Relaxed structures: TaIrSi

Films of TaIrSi with (001) faces were cut to different thicknesses. Each has the bulk's composition, and bare surfaces. The in-plane lattice was held at the bulk's, and all atoms relaxed.

TaIrSi (Pnma), relaxed in r2SCAN+D3(BJ):
{"group": "Pnma", "cell": {"a": 6.373, "b": 3.764, "c": 7.25}, "sites": [["Ir", "4c", 0.1451, 0.25, 0.4348], ["Si", "4c", 0.2318, 0.75, 0.6244], ["Ta", "4c", 0.0241, 0.25, 0.8284]]}

The (001) surface of TaIrSi (Pnma), 3.6 Å film, relaxed in r2SCAN:
6
Lattice="6.3999 0 0 0 3.7804 0 0 0 15.5011" pbc="T T F"
Si 5.065 0.945 6.621
Ta 3.023 2.835 6.798
Ir 1.001 0.945 7.563
Ir 5.399 2.835 7.938
Ta 3.377 0.945 8.703
Si 1.335 2.835 8.88

The (001) surface of TaIrSi (Pnma), 3.6 Å film, relaxed in PBEsol:
6
Lattice="6.3667 0 0 0 3.7767 0 0 0 15.5011" pbc="T T F"
Si 5.044 0.944 6.602
Ta 2.978 2.833 6.806
Ir 1 0.944 7.555
Ir 5.366 2.833 7.946
Ta 3.389 0.944 8.695
Si 1.323 2.833 8.899

The (001) surface of TaIrSi (Pnma), 3.6 Å film, relaxed in r2SCAN+D3(BJ):
6
Lattice="6.373 0 0 0 3.7641 0 0 0 15.5011" pbc="T T F"
Si 5.042 0.941 6.609
Ta 2.997 2.823 6.792
Ir 0.999 0.941 7.556
Ir 5.374 2.823 7.945
Ta 3.376 0.941 8.709
Si 1.33 2.823 8.892

The (001) surface of TaIrSi (Pnma), 7.3 Å film, relaxed in r2SCAN:
12
Lattice="6.3999 0 0 0 3.7804 0 0 0 19.1294" pbc="T T F"
Si 5.061 0.945 6.684
Ta 2.958 2.835 6.702
Ir 1.076 0.945 7.257
Ir 5.39 2.835 8.236
Si 1.355 2.835 8.698
Ta 3.361 0.945 8.926
Ta 0.161 0.945 10.204
Si 4.555 2.835 10.431
Ir 2.19 2.835 10.893
Ir 4.275 0.945 11.872
Si 1.861 0.945 12.446
Ta 6.158 2.835 12.427

The (001) surface of TaIrSi (Pnma), 7.3 Å film, relaxed in PBEsol:
12
Lattice="6.3667 0 0 0 3.7767 0 0 0 19.1294" pbc="T T F"
Si 5.028 0.944 6.684
Ta 2.945 2.833 6.72
Ir 1.07 0.944 7.272
Ir 5.364 2.833 8.225
Si 1.352 2.833 8.712
Ta 3.341 0.944 8.93
Ta 0.157 0.944 10.2
Si 4.535 2.833 10.418
Ir 2.181 2.833 10.904
Ir 4.253 0.944 11.857
Si 1.844 0.944 12.446
Ta 6.129 2.833 12.409

The (001) surface of TaIrSi (Pnma), 7.3 Å film, relaxed in r2SCAN+D3(BJ):
12
Lattice="6.373 0 0 0 3.7641 0 0 0 19.1294" pbc="T T F"
Si 5.036 0.941 6.675
Ta 2.944 2.823 6.694
Ir 1.069 0.941 7.254
Ir 5.367 2.823 8.236
Si 1.354 2.823 8.698
Ta 3.349 0.941 8.928
Ta 0.162 0.941 10.202
Si 4.54 2.823 10.431
Ir 2.181 2.823 10.893
Ir 4.256 0.941 11.875
Ta 6.131 2.823 12.435
Si 1.849 0.941 12.454

The (001) surface of TaIrSi (Pnma), 10.9 Å film, relaxed in r2SCAN:
18
Lattice="6.3999 0 0 0 3.7804 0 0 0 22.7577" pbc="T T F"
Si 5.061 0.945 6.69
Ta 3.029 2.835 6.681
Ir 1.099 0.945 7.286
Ir 5.428 2.835 8.216
Si 1.398 2.835 8.677
Ta 3.412 0.945 8.971
Ta 0.128 0.945 10.18
Si 4.675 2.835 10.466
Ir 2.275 2.835 10.88
Ir 4.125 0.945 11.878
Si 1.724 0.945 12.291
Ta 6.272 2.835 12.578
Ta 2.988 2.835 13.787
Si 5.001 0.945 14.08
Ir 0.972 0.945 14.542
Ir 5.301 2.835 15.472
Ta 3.371 0.945 16.076
Si 1.339 2.835 16.067

The (001) surface of TaIrSi (Pnma), 10.9 Å film, relaxed in PBEsol:
18
Lattice="6.3667 0 0 0 3.7767 0 0 0 22.7577" pbc="T T F"
Si 5.027 0.944 6.694
Ta 3.009 2.833 6.706
Ir 1.085 0.944 7.304
Ir 5.395 2.833 8.215
Si 1.39 2.833 8.693
Ta 3.388 0.944 8.977
Ta 0.13 0.944 10.177
Si 4.655 2.833 10.464
Ir 2.26 2.833 10.893
Ir 4.107 0.944 11.865
Si 1.712 0.944 12.293
Ta 6.237 2.833 12.581
Ta 2.979 2.833 13.781
Si 4.977 0.944 14.065
Ir 0.972 0.944 14.543
Ir 5.281 2.833 15.453
Ta 3.357 0.944 16.052
Si 1.34 2.833 16.064

The (001) surface of TaIrSi (Pnma), 10.9 Å film, relaxed in r2SCAN+D3(BJ):
18
Lattice="6.373 0 0 0 3.7641 0 0 0 22.7577" pbc="T T F"
Si 5.038 0.941 6.686
Ta 3.007 2.823 6.676
Ir 1.093 0.941 7.283
Ir 5.402 2.823 8.22
Si 1.394 2.823 8.682
Ta 3.399 0.941 8.977
Ta 0.129 0.941 10.181
Si 4.658 2.823 10.467
Ir 2.266 2.823 10.881
Ir 4.107 0.941 11.876
Si 1.715 0.941 12.29
Ta 6.244 2.823 12.577
Ta 2.974 2.823 13.78
Si 4.979 0.941 14.075
Ir 0.971 0.941 14.537
Ir 5.28 2.823 15.474
Ta 3.366 0.941 16.081
Si 1.335 2.823 16.072

The (001) surface of TaIrSi (Pnma), 14.5 Å film, relaxed in r2SCAN:
24
Lattice="6.3999 0 0 0 3.7804 0 0 0 26.386" pbc="T T F"
Si 5.036 0.945 6.687
Ta 3.015 2.835 6.676
Ir 1.075 0.945 7.286
Ir 5.412 2.835 8.21
Si 1.383 2.835 8.675
Ta 3.391 0.945 8.964
Ta 0.109 0.945 10.16
Si 4.662 2.835 10.459
Ir 2.26 2.835 10.878
Ir 4.117 0.945 11.855
Si 1.708 0.945 12.269
Ta 6.231 2.835 12.613
Ta 3.031 2.835 13.773
Si 4.908 0.945 14.117
Ir 0.917 0.945 14.531
Ir 5.46 2.835 15.507
Si 1.462 2.835 15.927
Ta 3.309 0.945 16.226
Ta 0.191 0.945 17.422
Si 4.582 2.835 17.711
Ir 2.213 2.835 18.176
Ir 4.275 0.945 19.1
Si 1.837 0.945 19.699
Ta 6.215 2.835 19.709

The (001) surface of TaIrSi (Pnma), 14.5 Å film, relaxed in PBEsol:
24
Lattice="6.3667 0 0 0 3.7767 0 0 0 26.386" pbc="T T F"
Si 5.008 0.944 6.695
Ta 2.997 2.833 6.707
Ir 1.067 0.944 7.306
Ir 5.38 2.833 8.213
Si 1.376 2.833 8.697
Ta 3.371 0.944 8.979
Ta 0.112 0.944 10.161
Si 4.646 2.833 10.463
Ir 2.249 2.833 10.897
Ir 4.101 0.944 11.851
Si 1.695 0.944 12.273
Ta 6.198 2.833 12.62
Ta 3.014 2.833 13.766
Si 4.878 0.944 14.113
Ir 0.917 0.944 14.535
Ir 5.433 2.833 15.489
Si 1.462 2.833 15.923
Ta 3.295 0.944 16.225
Ta 0.187 0.944 17.407
Si 4.56 2.833 17.689
Ir 2.197 2.833 18.173
Ir 4.251 0.944 19.08
Si 1.825 0.944 19.691
Ta 6.18 2.833 19.679

The (001) surface of TaIrSi (Pnma), 14.5 Å film, relaxed in r2SCAN+D3(BJ):
24
Lattice="6.373 0 0 0 3.7641 0 0 0 26.386" pbc="T T F"
Si 5.016 0.941 6.688
Ta 2.991 2.823 6.676
Ir 1.073 0.941 7.287
Ir 5.386 2.823 8.221
Si 1.378 2.823 8.687
Ta 3.38 0.941 8.977
Ta 0.112 0.941 10.168
Si 4.646 2.823 10.466
Ir 2.251 2.823 10.886
Ir 4.101 0.941 11.858
Si 1.7 0.941 12.273
Ta 6.204 2.823 12.615
Ta 3.018 2.823 13.77
Si 4.887 0.941 14.113
Ir 0.915 0.941 14.528
Ir 5.437 2.823 15.5
Si 1.459 2.823 15.92
Ta 3.299 0.941 16.218
Ta 0.193 0.941 17.409
Si 4.565 2.823 17.699
Ir 2.2 2.823 18.165
Ir 4.26 0.941 19.099
Si 1.83 0.941 19.698
Ta 6.177 2.823 19.71
